Relaxed structures: Ni2AgAl3

One point defect at a time was put into Ni2AgAl3: Al vacancy (site 2 of 3); Ni vacancy (6-fold site); Ni-on-Ag antisite. The perfect cell has 24 atoms. Its lattice was held, and the atoms relaxed.

A neutral Al vacancy (site 2 of 3) in Ni2AgAl3 (P3m1), 24-atom cell, relaxed in r2SCAN (doubtful: the result may have an error that comes from the set-up or the analysis):
{"group": "P3m1", "cell": {"a": 5.555, "c": 12.386}, "sites": [["Ag", "1c", "2/3", "1/3", 0.1785], ["Ag", "3d", 0.1668, 0.3335, 0.1676], ["Al", "1a", 0, 0, 0.9795], ["Al", "1c", "2/3", "1/3", 0.6765], ["Al", "3d", 0.1676, 0.3352, 0.6787], ["Al", "3d", 0.5001, 0.0002, 0.4901], ["Al", "3d", 0.5004, 0.0009, 0.9822], ["Ni", "1b", "1/3", "2/3", 0.3476], ["Ni", "1b", "1/3", "2/3", 0.8309], ["Ni", "3d", 0.3033, 0.1517, 0.3497], ["Ni", "3d", 0.3368, 0.1684, 0.8304]]}

A neutral Al vacancy (site 2 of 3) in Ni2AgAl3 (P3m1), 24-atom cell, relaxed in PBEsol (doubtful: the result may have an error that comes from the set-up or the analysis):
{"group": "P3m1", "cell": {"a": 5.558, "c": 12.306}, "sites": [["Ag", "1c", "2/3", "1/3", 0.178], ["Ag", "3d", 0.1668, 0.3336, 0.1672], ["Al", "1a", 0, 0, 0.981], ["Al", "1c", "2/3", "1/3", 0.6774], ["Al", "3d", 0.1672, 0.3344, 0.6789], ["Al", "3d", 0.5002, 0.0004, 0.4891], ["Al", "3d", 0.5005, 0.001, 0.9837], ["Ni", "1b", "1/3", "2/3", 0.3458], ["Ni", "1b", "1/3", "2/3", 0.8317], ["Ni", "3d", 0.3028, 0.1514, 0.3481], ["Ni", "3d", 0.3368, 0.1684, 0.8314]]}

A neutral Ni vacancy (6-fold site) in Ni2AgAl3 (P3m1), 24-atom cell, relaxed in r2SCAN (doubtful: the result may have an error that comes from the set-up or the analysis):
{"group": "P3m1", "cell": {"a": 5.555, "c": 12.386}, "sites": [["Ag", "1b", "1/3", "2/3", 0.1654], ["Ag", "3d", 0.3341, 0.167, 0.1684], ["Al", "1b", "1/3", "2/3", 0.6827], ["Al", "1c", "2/3", "1/3", 0.4933], ["Al", "1c", "2/3", "1/3", 0.9801], ["Al", "3d", 0.165, 0.33, 0.9781], ["Al", "3d", 0.1669, 0.3338, 0.4921], ["Al", "3d", 0.3309, 0.1654, 0.683], ["Ni", "1a", 0, 0, 0.347], ["Ni", "3d", 0.0013, 0.5006, 0.3469], ["Ni", "3d", 0.5003, 0.0006, 0.8312]]}

A neutral Ni vacancy (6-fold site) in Ni2AgAl3 (P3m1), 24-atom cell, relaxed in PBEsol (doubtful: the result may have an error that comes from the set-up or the analysis):
{"group": "P3m1", "cell": {"a": 5.558, "c": 12.306}, "sites": [["Ag", "1b", "1/3", "2/3", 0.1655], ["Ag", "3d", 0.334, 0.167, 0.1677], ["Al", "1b", "1/3", "2/3", 0.6832], ["Al", "1c", "2/3", "1/3", 0.4928], ["Al", "1c", "2/3", "1/3", 0.9819], ["Al", "3d", 0.1645, 0.329, 0.9792], ["Al", "3d", 0.1669, 0.3337, 0.4908], ["Al", "3d", 0.3294, 0.1647, 0.6846], ["Ni", "1a", 0, 0, 0.345], ["Ni", "3d", 0.5, 0, 0.345], ["Ni", "3d", 0.5003, 0.0006, 0.8325]]}

A neutral Ni-on-Ag antisite in Ni2AgAl3 (P3m1), 24-atom cell, relaxed in r2SCAN:
{"group": "P3m1", "cell": {"a": 5.555, "c": 12.386}, "sites": [["Ag", "3d", 0.0004, 0.5002, 0.1697], ["Al", "1a", 0, 0, 0.6815], ["Al", "1b", "1/3", "2/3", 0.4805], ["Al", "1b", "1/3", "2/3", 0.9817], ["Al", "3d", 0.3252, 0.1626, 0.9887], ["Al", "3d", 0.333, 0.1665, 0.4918], ["Al", "3d", 0.5002, 0.0005, 0.6822], ["Ni", "1a", 0, 0, 0.153], ["Ni", "1c", "2/3", "1/3", 0.347], ["Ni", "1c", "2/3", "1/3", 0.8374], ["Ni", "3d", 0.1539, 0.3077, 0.3406], ["Ni", "3d", 0.1657, 0.3313, 0.8333]]}

A neutral Ni-on-Ag antisite in Ni2AgAl3 (P3m1), 24-atom cell, relaxed in PBEsol:
{"group": "P3m1", "cell": {"a": 5.558, "c": 12.306}, "sites": [["Ag", "3d", 0.0005, 0.5002, 0.1692], ["Al", "1a", 0, 0, 0.682], ["Al", "1b", "1/3", "2/3", 0.478], ["Al", "1b", "1/3", "2/3", 0.9832], ["Al", "3d", 0.3254, 0.1627, 0.9901], ["Al", "3d", 0.3331, 0.1666, 0.4908], ["Al", "3d", 0.5003, 0.0005, 0.6829], ["Ni", "1a", 0, 0, 0.1552], ["Ni", "1c", "2/3", "1/3", 0.3452], ["Ni", "1c", "2/3", "1/3", 0.8385], ["Ni", "3d", 0.153, 0.306, 0.3386], ["Ni", "3d", 0.1656, 0.3313, 0.8344]]}
